CaAuLi (Imm2)

This crystal was derived from CaAuAg (Imm2) by replacing Ag by Li.

The geometry is from r2SCAN (our DFT code, 500 eV cutoff) under symmetry constraints. Values from the hybrid HSE06 (our DFT code), PBEsol (our DFT code) and the machine-learned potential PET-OMAD-S follow a separate relaxation.

Computing times, on virtual CPUs of a shared AMD EPYC server
Method | k-points | One run
r2SCAN (our DFT code) | 9×9×9 | 1.7 min on 1 CPU
PBEsol (our DFT code) | 9×9×9 | 56 s on 1 CPU
LAK (VASP) | 9×9×9 | not given
OFR2 (VASP) | 9×9×9 | not given
HSE06 (our DFT code) | 7×7×7 | 60 s on 6 CPUs
PET-OMAD-S | n/a | under 1 s on 1 CPU
One run is the wall time to compute the 6-atom cell from scratch, at fixed geometry with those k-points, plus any analysis of its bands, orbitals and charges, which differs between methods.

HSE06 tends to make a metal's bands too wide and its moments too large, so a GGA is often nearer to measurement. The density of states is a broadened average over interpolated bands, and can be 20% or more from the value at the Fermi level itself.

Formation energy (eV/atom): r2SCAN gives −0.554, HSE06 gives −0.505, PBEsol gives −0.513, PET-OMAD-S gives −0.518
Volume per atom (Å³): r2SCAN gives 21.89, HSE06 gives 22.46, PBEsol gives 21.30, PET-OMAD-S gives 21.19
Bulk modulus (GPa): HSE06 gives 38, PBEsol gives 43, PET-OMAD-S gives 41
Density of states at E_F (states/eV per atom): r2SCAN gives 0.46, HSE06 gives 0.39, PBEsol gives 0.48
Shear modulus (GPa): PBEsol gives 15, PET-OMAD-S gives 17
Debye temperature from elasticity (K): PBEsol gives 187, PET-OMAD-S gives 197
Highest phonon at Γ (cm⁻¹): r2SCAN gives 367, HSE06 gives 360, PBEsol gives 369, PET-OMAD-S gives 376

It has no band gap in r2SCAN. It has none in HSE06 either.

At 0 K, r2SCAN finds no imaginary vibration at the zone centre.

data_CaAuLi
_symmetry_space_group_name_H-M 'Imm2'
_symmetry_Int_Tables_number 44
_cell_length_a 4.502
_cell_length_b 7.514
_cell_length_c 7.766
_cell_angle_alpha 90
_cell_angle_beta 90
_cell_angle_gamma 90
loop_
_atom_site_label
_atom_site_fract_x
_atom_site_fract_y
_atom_site_fract_z
Ca1 0 0 0.0095
Ca2 0.5 0 0.4112
Li1 0 0.1968 0.6248
Au1 0 0.3008 0.2975